Relaxed structures: Mg7TiH16

One point defect at a time was put into Mg7TiH16: Ti-on-Mg antisite (site 1 of 2); Ti-on-Mg antisite (site 2 of 2); Mg interstitial. The perfect cell has 24 atoms. Its lattice was held, and the atoms relaxed.

Mg7TiH16 (Fm-3m), spin-polarized, relaxed in mBEEF (VASP):
{"group": "Fm-3m", "cell": {"a": 9.364}, "sites": [["H", "32f", 0.1212, 0.1212, 0.3788], ["H", "32f", 0.1265, 0.1265, 0.1265], ["Mg", "4a", 0, 0, 0], ["Mg", "24d", 0, 0.25, 0.25], ["Ti", "4b", 0, 0, 0.5]]}

A neutral Ti-on-Mg antisite (site 2 of 2) in Mg7TiH16 (Fm-3m), 24-atom cell, spin-polarized, relaxed in r2SCAN (our DFT code):
{"group": "Cmmm", "cell": {"a": 6.613, "b": 9.352, "c": 3.307}, "sites": [["H", "4j", 0, 0.1288, 0.5], ["H", "4j", 0, 0.3866, 0.5], ["H", "8p", 0.2363, 0.3777, 0], ["Mg", "2a", 0, 0, 0], ["Mg", "4f", 0.25, 0.25, 0.5], ["Ti", "2b", 0, 0.5, 0]]}

A neutral Ti-on-Mg antisite (site 2 of 2) in Mg7TiH16 (Fm-3m), 24-atom cell, spin-polarized, relaxed in PBEsol (our DFT code):
{"group": "Cmmm", "cell": {"a": 6.595, "b": 9.327, "c": 3.297}, "sites": [["H", "4j", 0, 0.1292, 0.5], ["H", "4j", 0, 0.3896, 0.5], ["H", "8p", 0.2324, 0.3781, 0], ["Mg", "2a", 0, 0, 0], ["Mg", "4f", 0.25, 0.25, 0.5], ["Ti", "2b", 0, 0.5, 0]]}

A neutral Ti-on-Mg antisite (site 2 of 2) in Mg7TiH16 (Fm-3m), 24-atom cell, spin-polarized, relaxed in mBEEF (VASP) (doubtful):
{"group": "Cmmm", "cell": {"a": 6.621, "b": 9.364, "c": 3.311}, "sites": [["H", "4j", 0, 0.1281, 0.5], ["H", "4j", 0, 0.3842, 0.5], ["H", "8p", 0.2383, 0.3771, 0], ["Mg", "2a", 0, 0, 0], ["Mg", "4f", 0.25, 0.25, 0.5], ["Ti", "2b", 0, 0.5, 0]]}

A neutral Mg interstitial in Mg7TiH16 (Fm-3m), 24-atom cell, spin-polarized, relaxed in r2SCAN (our DFT code):
{"group": "I4mm", "cell": {"a": 6.613, "c": 9.352}, "sites": [["H", "8d", 0, 0.2373, 0.3795], ["H", "8d", 0, 0.245, 0.1335], ["H", "8d", 0, 0.2499, 0.6154], ["H", "8d", 0, 0.2568, 0.8781], ["Mg", "2a", 0, 0, 0.249], ["Mg", "2a", 0, 0, 0.9734], ["Mg", "4b", 0, 0.5, 0.4991], ["Mg", "8c", 0.2225, 0.2225, 0.7462], ["Ti", "2a", 0, 0, 0.5155]]}

A neutral Mg interstitial in Mg7TiH16 (Fm-3m), 24-atom cell, spin-polarized, relaxed in PBEsol (our DFT code):
{"group": "I4mm", "cell": {"a": 6.595, "c": 9.327}, "sites": [["H", "8d", 0, 0.2353, 0.3818], ["H", "8d", 0, 0.2473, 0.6138], ["H", "8d", 0, 0.2477, 0.134], ["H", "8d", 0, 0.2587, 0.8777], ["Mg", "2a", 0, 0, 0.2477], ["Mg", "2a", 0, 0, 0.9726], ["Mg", "4b", 0, 0.5, 0.4996], ["Mg", "8c", 0.2227, 0.2227, 0.7459], ["Ti", "2a", 0, 0, 0.5135]]}

A neutral Mg interstitial in Mg7TiH16 (Fm-3m), 24-atom cell, spin-polarized, relaxed in mBEEF (VASP):
{"group": "I4mm", "cell": {"a": 6.621, "c": 9.364}, "sites": [["H", "8d", 0, 0.2379, 0.3792], ["H", "8d", 0, 0.245, 0.1335], ["H", "8d", 0, 0.2502, 0.6158], ["H", "8d", 0, 0.2566, 0.878], ["Mg", "2a", 0, 0, 0.2485], ["Mg", "2a", 0, 0, 0.973], ["Mg", "4b", 0, 0.5, 0.4991], ["Mg", "8c", 0.2224, 0.2224, 0.7463], ["Ti", "2a", 0, 0, 0.5152]]}
